Relaxed structures: Cu2ZnSiS4

In Cu2ZnSiS4, one Cu atom in 8 was replaced by Ag, Cd or Pb. All runs used one cell of 32 atoms, in which the atoms and the lattice relaxed.

Cu2ZnSiS4 (Pmn21), relaxed in HSE12s:
{"group": "Pmn2_1", "cell": {"a": 7.356, "b": 6.51, "c": 6.16}, "sites": [["Cu", "4b", 0.2476, 0.1714, 0.0019], ["S", "2a", 0, 0.3628, 0.8759], ["S", "2a", 0, 0.6775, 0.3387], ["S", "4b", 0.235, 0.8305, 0.8781], ["Si", "2a", 0, 0.6701, 0.9925], ["Zn", "2a", 0, 0.3503, 0.4926]]}

Ag substituting for Cu in Cu2ZnSiS4 (Pmn21), 1 in 8, relaxed in r2SCAN:
32
Lattice="-0.0016 6.4753 6.1624 -0.0065 -6.4694 6.1563 7.3221 0.0057 6.1545" pbc="T T T"
Cu 1.856 1.163 3.03
S 1.909 -1.063 3.654
S 0.004 2.056 4.066
Ag 1.788 -1.068 6.1
Cu 5.486 -1.098 6.114
Zn 3.689 2.284 6.201
S 1.724 -5.402 6.909
S 5.563 1.039 6.94
S 1.744 1.244 7.023
S 3.762 -2.163 7.186
Zn 7.289 -2.271 9.233
Cu 5.474 1.107 9.225
Si 3.667 4.344 9.236
Si 3.677 -2.149 9.312
Cu 1.846 1.135 9.297
S 3.663 -4.173 10.017
S 1.928 -1.075 10
S 5.404 -1.069 10.022
S 3.676 2.333 10.001
S 5.381 5.409 10.005
Cu 1.811 -1.11 12.284
Cu 5.518 -1.082 12.287
Si 7.285 -4.365 12.372
Zn 3.666 2.225 12.356
Si 7.318 2.177 12.371
S 7.301 4.205 13.044
S 5.607 1.075 13.097
S 7.199 -2.393 13.154
S 3.672 -2.05 13.245
Cu 5.475 1.115 15.375
Zn 7.307 -2.267 15.487
S 7.301 2.089 16.381

Ag substituting for Cu in Cu2ZnSiS4 (Pmn21), 1 in 8, relaxed in PBEsol:
32
Lattice="-0.0002 6.4082 6.116 -0.0058 -6.4065 6.1142 7.2854 0.004 6.1115" pbc="T T T"
Cu 1.844 1.155 3.007
S 1.89 -1.038 3.645
S 0.004 2.023 4.014
Ag 1.786 -1.079 6.058
Cu 5.466 -1.091 6.074
Zn 3.669 2.254 6.154
S 1.726 -5.362 6.871
S 5.527 1.018 6.901
S 1.746 1.203 6.976
S 3.746 -2.13 7.115
Zn 7.253 -2.247 9.169
Si 3.658 -2.129 9.248
Cu 1.838 1.127 9.227
Cu 5.449 1.098 9.159
Si 3.65 4.297 9.173
S 3.645 -4.16 9.943
S 1.908 -1.05 9.941
S 3.659 2.278 9.928
S 5.366 5.367 9.944
S 5.388 -1.045 9.959
Cu 1.802 -1.106 12.199
Cu 5.485 -1.08 12.201
Si 7.25 -4.321 12.285
Si 7.282 2.146 12.281
Zn 3.649 2.195 12.266
S 5.568 1.045 13.014
S 7.27 4.18 12.95
S 7.164 -2.341 13.059
S 3.651 -2.023 13.135
Cu 5.448 1.105 15.266
Zn 7.273 -2.242 15.379
S 7.266 2.052 16.242

Ag substituting for Cu in Cu2ZnSiS4 (Pmn21), 1 in 8, relaxed in HSE12s:
32
Lattice="-0.0034 6.5786 6.2051 -0.0048 -6.5681 6.1942 7.362 0.0061 6.1948" pbc="T T T"
Cu 1.869 1.175 3.061
S 1.939 -1.102 3.679
S 0.002 2.111 4.122
Ag 1.793 -1.072 6.154
Cu 5.515 -1.112 6.159
Zn 3.707 2.334 6.25
S 1.719 -5.464 6.93
S 5.611 1.082 6.956
S 1.736 1.271 7.036
S 3.766 -2.203 7.25
Zn 7.337 -2.313 9.303
Cu 5.499 1.127 9.289
Si 3.686 4.413 9.303
Si 3.696 -2.182 9.368
Cu 1.857 1.146 9.358
S 1.955 -1.118 10.041
S 5.398 5.468 10.045
S 3.686 -4.184 10.087
S 5.418 -1.109 10.059
S 3.691 2.42 10.071
Si 7.33 -4.427 12.449
Cu 1.819 -1.126 12.376
Cu 5.554 -1.094 12.372
Zn 3.681 2.283 12.443
Si 7.354 2.215 12.452
S 7.335 4.223 13.141
S 7.255 -2.466 13.232
S 5.648 1.122 13.156
S 3.696 -2.1 13.364
Cu 5.502 1.134 15.482
Zn 7.35 -2.313 15.584
S 7.343 2.146 16.514

Ag substituting for Cu in Cu2ZnSiS4 (Pmn21), 1 in 8, relaxed in HSE06:
32
Lattice="-0.0028 6.5477 6.1965 -0.0053 -6.5395 6.1879 7.3623 0.0056 6.1873" pbc="T T T"
Cu 1.868 1.175 3.053
S 1.933 -1.088 3.677
S 0.002 2.091 4.107
Ag 1.795 -1.075 6.142
Cu 5.516 -1.111 6.15
Zn 3.708 2.319 6.24
S 1.723 -5.449 6.931
S 5.606 1.067 6.957
S 1.741 1.259 7.037
S 3.771 -2.188 7.235
Zn 7.335 -2.302 9.29
Cu 1.856 1.146 9.346
Cu 5.501 1.124 9.276
Si 3.687 4.393 9.291
Si 3.697 -2.171 9.359
S 1.95 -1.104 10.038
S 5.402 5.453 10.041
S 3.685 -4.184 10.072
S 5.423 -1.095 10.057
S 3.693 2.391 10.056
Si 7.329 -4.411 12.436
Cu 1.82 -1.126 12.357
Cu 5.551 -1.094 12.355
Si 7.356 2.202 12.438
Zn 3.683 2.265 12.428
S 5.645 1.105 13.149
S 7.337 4.219 13.121
S 7.25 -2.442 13.217
S 3.695 -2.082 13.338
Cu 5.503 1.131 15.46
Zn 7.349 -2.301 15.567
S 7.342 2.124 16.486

Cd substituting for Cu in Cu2ZnSiS4 (Pmn21), 1 in 8, relaxed in r2SCAN:
32
Lattice="-0.0008 6.405 6.1255 -0.0006 -6.4062 6.1268 7.5357 -0.0009 6.1252" pbc="T T T"
Cu 1.897 1.173 3.034
S 1.959 -1.082 3.647
Cu 5.679 -1.106 6.09
Cd 1.856 -1.102 6.15
Zn 3.839 2.248 6.161
S 1.782 -5.322 6.878
S 5.73 1.05 6.898
S 1.806 1.271 6.963
S 3.915 -2.152 7.123
Zn 7.467 -2.235 9.195
Cu 5.639 1.115 9.185
Si 3.8 4.296 9.196
Si 3.784 -2.116 9.29
Cu 1.907 1.135 9.252
S 3.774 -4.16 9.946
S 1.984 -1.086 9.926
S 3.785 2.27 9.928
S 5.539 5.338 9.944
S 5.558 -1.078 9.96
S 7.533 2.015 10.145
Cu 1.869 -1.108 12.225
Cu 5.64 -1.093 12.231
Si 7.509 -4.374 12.301
Zn 3.795 2.104 12.278
Si 7.506 2.142 12.298
S 5.781 1.07 13.029
S 7.529 4.176 12.97
S 7.374 -2.359 13.08
S 3.765 -2.011 13.169
Cu 5.643 1.127 15.309
Zn 7.515 -2.214 15.455
S 7.528 2.03 16.268

Cd substituting for Cu in Cu2ZnSiS4 (Pmn21), 1 in 8, relaxed in PBEsol:
32
Lattice="-0.0018 6.345 6.0827 -0.0007 -6.3502 6.0882 7.4863 -0.0034 6.0839" pbc="T T T"
Cu 1.884 1.163 3.017
S 1.934 -1.058 3.621
Cd 1.843 -1.103 6.102
Cu 5.644 -1.099 6.051
Zn 3.812 2.225 6.112
S 1.785 -5.289 6.845
S 5.678 1.027 6.864
S 1.806 1.248 6.929
S 3.896 -2.126 7.061
Zn 7.417 -2.223 9.131
Cu 5.604 1.105 9.125
Si 3.778 4.254 9.134
Si 3.757 -2.096 9.235
Cu 1.893 1.123 9.191
S 3.75 -4.152 9.876
S 1.954 -1.062 9.879
S 5.537 -1.054 9.903
S 3.761 2.218 9.858
S 5.519 5.303 9.886
S 7.484 1.981 10.055
Cu 1.855 -1.104 12.15
Si 7.46 -4.343 12.223
Cu 5.601 -1.09 12.15
Zn 3.767 2.086 12.19
Si 7.455 2.114 12.217
S 7.481 4.157 12.88
S 7.316 -2.321 12.996
S 5.724 1.042 12.952
S 3.737 -1.987 13.061
Cu 5.606 1.115 15.208
Zn 7.468 -2.201 15.35
S 7.479 1.995 16.14

Cd substituting for Cu in Cu2ZnSiS4 (Pmn21), 1 in 8, relaxed in HSE06:
32
Lattice="-0.0029 6.4765 6.1663 -0.0021 -6.4685 6.1579 7.5848 0.0035 6.1591" pbc="T T T"
Cu 1.914 1.194 3.057
S 1.988 -1.102 3.673
Cu 5.714 -1.118 6.128
Cd 1.857 -1.105 6.181
Zn 3.865 2.287 6.203
S 1.78 -5.365 6.901
S 5.787 1.079 6.92
S 1.799 1.279 6.984
S 3.913 -2.16 7.172
Cu 5.673 1.141 9.24
Zn 7.517 -2.258 9.253
Si 3.804 -2.124 9.34
Cu 1.919 1.158 9.31
Si 3.822 4.353 9.258
S 3.798 -4.16 10.001
S 2.009 -1.103 9.969
S 5.578 -1.095 9.998
S 3.807 2.334 9.987
S 5.561 5.387 9.99
S 7.582 2.049 10.223
Cu 1.875 -1.122 12.302
Cu 5.677 -1.105 12.302
Si 7.564 -4.409 12.363
Zn 3.815 2.158 12.357
Si 7.553 2.164 12.368
S 7.572 4.188 13.048
S 7.444 -2.399 13.145
S 5.826 1.101 13.089
S 3.79 -2.035 13.266
Cu 5.675 1.154 15.403
Zn 7.562 -2.236 15.548
S 7.577 2.071 16.38

Pb substituting for Cu in Cu2ZnSiS4 (Pmn21), 1 in 8, spin-polarized, relaxed in r2SCAN:
32
Lattice="-0.043 6.6431 6.2599 0.0166 -6.5708 6.1843 7.2848 0.0031 6.2056" pbc="T T T"
Cu 1.85 1.152 3.051
S 1.903 -1.182 3.336
S 0.02 2.096 4.175
Pb 1.431 -0.69 5.965
Cu 5.312 -1.117 6.135
Zn 3.731 2.412 6.269
S 1.751 -5.552 6.929
S 5.473 0.993 7.022
S 3.67 -2.246 7.275
S 1.737 1.712 7.329
Zn 7.18 -2.392 9.21
Si 3.689 4.421 9.236
Cu 5.453 1.098 9.338
Si 3.676 -2.207 9.392
Zn -0.008 -2.309 9.525
Cu 1.856 1.161 9.556
S 3.65 -4.243 10.121
S 1.936 -1.084 10.099
S 5.412 -1.109 10.102
S 3.704 2.434 10.116
S 5.316 5.545 10.107
Cu 1.833 -1.128 12.41
Cu 5.752 -0.977 12.366
Si 7.244 -4.536 12.509
Zn 3.626 2.328 12.501
Si 7.237 2.335 12.535
S 7.135 4.391 13.104
S 3.796 -1.995 13.268
S 5.558 1.175 13.266
S 7.114 -2.628 13.406
Cu 5.423 1.192 15.551
S 7.241 2.169 16.603

Pb substituting for Cu in Cu2ZnSiS4 (Pmn21), 1 in 8, spin-polarized, relaxed in PBEsol (doubtful):
32
Lattice="-0.0196 6.5406 6.2373 -0.0157 -6.4702 6.1626 7.2444 0.0333 6.1781" pbc="T T T"
Cu 1.854 1.153 3.034
S 1.882 -1.145 3.28
S 0.038 2.033 4.14
Pb 1.358 -0.721 5.899
Cu 5.258 -1.098 6.105
Zn 3.722 2.357 6.23
S 1.748 -5.447 6.915
S 5.456 0.98 7.009
S 3.551 -2.101 7.208
S 1.761 1.634 7.309
Zn 7.133 -2.34 9.157
Si 3.701 4.358 9.19
Cu 5.452 1.099 9.292
Si 3.659 -2.139 9.366
Zn 0.003 -2.261 9.521
Cu 1.858 1.169 9.524
S 3.612 -4.196 10.074
S 1.914 -1.033 10.107
S 5.421 -1.049 10.095
S 3.707 2.37 10.074
S 5.318 5.496 10.082
Cu 5.654 -0.941 12.342
Cu 1.788 -1.094 12.384
Zn 3.614 2.357 12.439
Si 7.184 -4.431 12.462
Si 7.215 2.302 12.483
S 7.108 4.365 13.05
S 3.739 -1.953 13.189
S 5.512 1.179 13.232
S 7.003 -2.527 13.389
Cu 5.401 1.204 15.495
S 7.209 2.148 16.524

Pb substituting for Cu in Cu2ZnSiS4 (Pmn21), 1 in 8, spin-polarized, relaxed in HSE12s:
32
Lattice="-0.0409 6.752 6.31 0.0196 -6.666 6.2205 7.3211 0.0091 6.2517" pbc="T T T"
Cu 1.872 1.199 3.061
S 1.931 -1.2 3.355
S 0.021 2.149 4.247
Pb 1.446 -0.694 5.986
Cu 5.331 -1.124 6.185
Zn 3.754 2.457 6.33
S 1.752 -5.612 6.944
S 5.532 1.043 7.045
S 1.726 1.718 7.342
S 3.672 -2.281 7.357
Zn 7.23 -2.419 9.291
Si 3.707 4.5 9.317
Cu 5.474 1.134 9.409
Si 3.689 -2.236 9.461
Zn 0 -2.365 9.572
Cu 1.861 1.173 9.627
S 5.414 -1.145 10.138
S 3.676 -4.246 10.203
S 1.961 -1.131 10.154
S 3.709 2.536 10.194
S 5.342 5.602 10.157
Cu 5.752 -0.964 12.444
Cu 1.85 -1.153 12.521
Si 7.297 -4.579 12.589
Zn 3.641 2.406 12.6
Si 7.269 2.387 12.635
S 7.164 4.421 13.223
S 5.595 1.24 13.338
S 3.832 -2.055 13.403
S 7.196 -2.678 13.478
Cu 5.458 1.218 15.674
S 7.285 2.248 16.749
